Relaxed structures: Ni3Sn

In Ni3Sn, every Sn atom was replaced by Si or Ge. Each began in the structure of Ni3Sn, and the atoms and the lattice relaxed within its symmetry.

Ni3Ge (Pm-3m), held on the lattice of Ni3Sn, spin-polarized, relaxed in PBEsol (VASP):
{"group": "Pm-3m", "cell": {"a": 3.678}, "sites": [["Ge", "1a", 0, 0, 0], ["Ni", "3c", 0, 0.5, 0.5]]}

Ni3Ge (Pm-3m), held on the lattice of Ni3Sn, spin-polarized, relaxed in LDA (Quantum ESPRESSO):
{"group": "Pm-3m", "cell": {"a": 3.638}, "sites": [["Ge", "1a", 0, 0, 0], ["Ni", "3c", 0, 0.5, 0.5]]}

Ni3Ge (Pm-3m), held on the lattice of Ni3Sn, spin-polarized, relaxed in r2SCAN (VASP):
{"group": "Pm-3m", "cell": {"a": 3.689}, "sites": [["Ge", "1a", 0, 0, 0], ["Ni", "3c", 0, 0.5, 0.5]]}
